Relaxed structures: Mg2SnGe2O8

In Mg2SnGe2O8, every Ge atom was replaced by Si or Hf. Each began in the structure of Mg2SnGe2O8, and the atoms and the lattice relaxed within its symmetry.

Mg2SnSi2O8 (C2/m), relaxed in PBEsol (VASP):
{"group": "C2/m", "cell": {"a": 10.243, "b": 5.521, "c": 5.009, "beta": 110.84}, "sites": [["Mg", "4i", 0.2205, 0.5, 0.1606], ["O", "4i", 0.0998, 0.5, 0.423], ["O", "4i", 0.1037, 0, 0.4349], ["O", "8j", 0.1137, 0.243, 0.8652], ["Si", "4h", 0, 0.2689, 0.5], ["Sn", "2a", 0, 0, 0]]}

Mg2SnSi2O8 (C2/m), relaxed in r2SCAN (VASP):
{"group": "C2/m", "cell": {"a": 10.235, "b": 5.516, "c": 4.993, "beta": 111.13}, "sites": [["Mg", "4i", 0.2207, 0.5, 0.1609], ["O", "4i", 0.0994, 0.5, 0.4237], ["O", "4i", 0.1035, 0, 0.4356], ["O", "8j", 0.1131, 0.243, 0.8659], ["Si", "4h", 0, 0.2696, 0.5], ["Sn", "2a", 0, 0, 0]]}

Mg2Hf2SnO8 (C2/m), relaxed in PBEsol (VASP):
{"group": "C2/m", "cell": {"a": 9.983, "b": 6.194, "c": 5.361, "beta": 99.82}, "sites": [["Hf", "4h", 0, 0.2582, 0.5], ["Mg", "4i", 0.2055, 0.5, 0.0746], ["O", "4i", 0.103, 0.5, 0.3644], ["O", "4i", 0.1049, 0, 0.3633], ["O", "8j", 0.1248, 0.2256, 0.8601], ["Sn", "2a", 0, 0, 0]]}

Mg2Hf2SnO8 (C2/m), relaxed in r2SCAN (VASP):
{"group": "C2/m", "cell": {"a": 9.948, "b": 6.197, "c": 5.367, "beta": 99.45}, "sites": [["Hf", "4h", 0, 0.2584, 0.5], ["Mg", "4i", 0.2052, 0.5, 0.0724], ["O", "4i", 0.1032, 0.5, 0.3629], ["O", "4i", 0.1043, 0, 0.3605], ["O", "8j", 0.1246, 0.2256, 0.8597], ["Sn", "2a", 0, 0, 0]]}

Mg2SnSi2O8 (C2/m), held on the lattice of Mg2SnGe2O8, relaxed in HSE06 (VASP):
{"group": "C2/m", "cell": {"a": 10.4, "b": 5.756, "c": 5.056, "beta": 110.75}, "sites": [["Mg", "4i", 0.2185, 0.5, 0.1563], ["O", "4i", 0.096, 0.5, 0.4225], ["O", "4i", 0.1012, 0, 0.4301], ["O", "8j", 0.1108, 0.239, 0.8615], ["Si", "4h", 0, 0.2715, 0.5], ["Sn", "2a", 0, 0, 0]]}

Mg2SnSi2O8 (C2/m), held on the lattice of Mg2SnGe2O8, relaxed in PBEsol (VASP):
{"group": "C2/m", "cell": {"a": 10.409, "b": 5.775, "c": 5.077, "beta": 110.46}, "sites": [["Mg", "4i", 0.2183, 0.5, 0.1557], ["O", "4i", 0.0965, 0.5, 0.421], ["O", "4i", 0.1019, 0, 0.4303], ["O", "8j", 0.1121, 0.2396, 0.8611], ["Si", "4h", 0, 0.271, 0.5], ["Sn", "2a", 0, 0, 0]]}

Mg2SnSi2O8 (C2/m), held on the lattice of Mg2SnGe2O8, relaxed in r2SCAN (VASP):
{"group": "C2/m", "cell": {"a": 10.411, "b": 5.764, "c": 5.065, "beta": 110.85}, "sites": [["Mg", "4i", 0.2188, 0.5, 0.157], ["O", "4i", 0.0964, 0.5, 0.4225], ["O", "4i", 0.102, 0, 0.4313], ["O", "8j", 0.1112, 0.2398, 0.8619], ["Si", "4h", 0, 0.2721, 0.5], ["Sn", "2a", 0, 0, 0]]}
